Relaxed structures: Mo4AuGeC2

A uniaxial stress strained Mo4AuGeC2 along [11-20]. Positive strain is tensile. Indices refer to the conventional cell of the ordered crystal (P-6m2). The atoms and the rest of the lattice relaxed, so that the only stress is the imposed one.

Mo4AuGeC2 (P-6m2), -0.8% uniaxial strain along [11-20], relaxed in r2SCAN:
{"group": "Amm2", "cell": {"a": 12.906, "b": 3.105, "c": 5.426}, "sites": [["Au", "2a", 0, 0, 0.9982], ["C", "4c", 0.2577, 0, 0.3335], ["Ge", "2b", 0.5, 0, 0.6679], ["Mo", "4c", 0.1767, 0, 0.6666], ["Mo", "4c", 0.3488, 0, 0.0002]]}

Mo4AuGeC2 (P-6m2), -0.8% uniaxial strain along [11-20], relaxed in PBEsol:
{"group": "Amm2", "cell": {"a": 12.948, "b": 3.067, "c": 5.364}, "sites": [["Au", "2a", 0, 0, 0.998], ["C", "4c", 0.2576, 0, 0.3335], ["Ge", "2b", 0.5, 0, 0.6681], ["Mo", "4c", 0.1754, 0, 0.6665], ["Mo", "4c", 0.3475, 0, 0.0003]]}

Mo4AuGeC2 (P-6m2), -0.8% uniaxial strain along [11-20], relaxed in HSE06:
{"group": "Amm2", "cell": {"a": 12.959, "b": 3.071, "c": 5.372}, "sites": [["Au", "2a", 0, 0, 0.998], ["C", "4c", 0.2584, 0, 0.3336], ["Ge", "2b", 0.5, 0, 0.668], ["Mo", "4c", 0.1779, 0, 0.6666], ["Mo", "4c", 0.3485, 0, 0.0002]]}

Mo4AuGeC2 (P-6m2), -0.8% uniaxial strain along [11-20], relaxed in HISS:
{"group": "Amm2", "cell": {"a": 12.9, "b": 3.063, "c": 5.354}, "sites": [["Au", "2a", 0, 0, 0.9981], ["C", "4c", 0.2589, 0, 0.3335], ["Ge", "2b", 0.5, 0, 0.6678], ["Mo", "4c", 0.1789, 0, 0.6667], ["Mo", "4c", 0.3494, 0, 0.0001]]}

Mo4AuGeC2 (P-6m2), -1.6% uniaxial strain along [11-20], relaxed in r2SCAN:
{"group": "Amm2", "cell": {"a": 12.957, "b": 3.08, "c": 5.433}, "sites": [["Au", "2a", 0, 0, 0.9963], ["C", "4c", 0.2578, 0, 0.3338], ["Ge", "2b", 0.5, 0, 0.669], ["Mo", "4c", 0.1766, 0, 0.6665], ["Mo", "4c", 0.3487, 0, 0.0004]]}

Mo4AuGeC2 (P-6m2), -1.6% uniaxial strain along [11-20], relaxed in PBEsol:
{"group": "Amm2", "cell": {"a": 12.993, "b": 3.042, "c": 5.372}, "sites": [["Au", "2a", 0, 0, 0.9959], ["C", "4c", 0.2577, 0, 0.3338], ["Ge", "2b", 0.5, 0, 0.6694], ["Mo", "4c", 0.1752, 0, 0.6663], ["Mo", "4c", 0.3475, 0, 0.0006]]}

Mo4AuGeC2 (P-6m2), -1.6% uniaxial strain along [11-20], relaxed in HSE06:
{"group": "Amm2", "cell": {"a": 12.999, "b": 3.047, "c": 5.383}, "sites": [["Au", "2a", 0, 0, 0.996], ["C", "4c", 0.2585, 0, 0.3338], ["Ge", "2b", 0.5, 0, 0.6692], ["Mo", "4c", 0.1778, 0, 0.6665], ["Mo", "4c", 0.3485, 0, 0.0004]]}

Mo4AuGeC2 (P-6m2), -1.6% uniaxial strain along [11-20], relaxed in HISS:
{"group": "Amm2", "cell": {"a": 12.947, "b": 3.039, "c": 5.362}, "sites": [["Au", "2a", 0, 0, 0.9961], ["C", "4c", 0.259, 0, 0.3338], ["Ge", "2b", 0.5, 0, 0.6691], ["Mo", "4c", 0.1788, 0, 0.6667], ["Mo", "4c", 0.3492, 0, 0.0003]]}

Mo4AuGeC2 (P-6m2), -2.4% uniaxial strain along [11-20], relaxed in r2SCAN:
{"group": "Amm2", "cell": {"a": 13.004, "b": 3.055, "c": 5.441}, "sites": [["Au", "2a", 0, 0, 0.9944], ["C", "4c", 0.2579, 0, 0.334], ["Ge", "2b", 0.5, 0, 0.6703], ["Mo", "4c", 0.1764, 0, 0.6663], ["Mo", "4c", 0.3486, 0, 0.0007]]}

Mo4AuGeC2 (P-6m2), -2.4% uniaxial strain along [11-20], relaxed in PBEsol:
{"group": "Amm2", "cell": {"a": 13.042, "b": 3.017, "c": 5.38}, "sites": [["Au", "2a", 0, 0, 0.9938], ["C", "4c", 0.2578, 0, 0.334], ["Ge", "2b", 0.5, 0, 0.6709], ["Mo", "4c", 0.1751, 0, 0.666], ["Mo", "4c", 0.3475, 0, 0.001]]}

Mo4AuGeC2 (P-6m2), -2.4% uniaxial strain along [11-20], relaxed in HSE06:
{"group": "Amm2", "cell": {"a": 13.04, "b": 3.022, "c": 5.392}, "sites": [["Au", "2a", 0, 0, 0.9938], ["C", "4c", 0.2586, 0, 0.3341], ["Ge", "2b", 0.5, 0, 0.6705], ["Mo", "4c", 0.1777, 0, 0.6665], ["Mo", "4c", 0.3485, 0, 0.0006]]}

Mo4AuGeC2 (P-6m2), -2.4% uniaxial strain along [11-20], relaxed in HISS:
{"group": "Amm2", "cell": {"a": 12.992, "b": 3.014, "c": 5.371}, "sites": [["Au", "2a", 0, 0, 0.9938], ["C", "4c", 0.2591, 0, 0.3341], ["Ge", "2b", 0.5, 0, 0.6704], ["Mo", "4c", 0.1787, 0, 0.6667], ["Mo", "4c", 0.3492, 0, 0.0005]]}

Mo4AuGeC2 (P-6m2), -2.4% uniaxial strain along [11-20], other dimensions held, relaxed in r2SCAN:
{"group": "Amm2", "cell": {"a": 12.85, "b": 3.055, "c": 5.421}, "sites": [["Au", "2a", 0, 0, 0.9949], ["C", "4c", 0.2575, 0, 0.3339], ["Ge", "2b", 0.5, 0, 0.6701], ["Mo", "4c", 0.1758, 0, 0.6663], ["Mo", "4c", 0.349, 0, 0.0006]]}

Mo4AuGeC2 (P-6m2), -2.4% uniaxial strain along [11-20], other dimensions held, relaxed in PBEsol:
{"group": "Amm2", "cell": {"a": 12.904, "b": 3.017, "c": 5.355}, "sites": [["Au", "2a", 0, 0, 0.9946], ["C", "4c", 0.2575, 0, 0.3339], ["Ge", "2b", 0.5, 0, 0.6704], ["Mo", "4c", 0.1745, 0, 0.666], ["Mo", "4c", 0.3479, 0, 0.0009]]}

Mo4AuGeC2 (P-6m2), -2.4% uniaxial strain along [11-20], other dimensions held, relaxed in HSE06:
{"group": "Amm2", "cell": {"a": 12.918, "b": 3.022, "c": 5.363}, "sites": [["Au", "2a", 0, 0, 0.9947], ["C", "4c", 0.2583, 0, 0.3339], ["Ge", "2b", 0.5, 0, 0.6701], ["Mo", "4c", 0.1769, 0, 0.6664], ["Mo", "4c", 0.3487, 0, 0.0006]]}

Mo4AuGeC2 (P-6m2), -2.4% uniaxial strain along [11-20], other dimensions held, relaxed in HISS:
{"group": "Amm2", "cell": {"a": 12.846, "b": 3.014, "c": 5.348}, "sites": [["Au", "2a", 0, 0, 0.9945], ["C", "4c", 0.2587, 0, 0.3339], ["Ge", "2b", 0.5, 0, 0.6701], ["Mo", "4c", 0.1779, 0, 0.6666], ["Mo", "4c", 0.3495, 0, 0.0005]]}
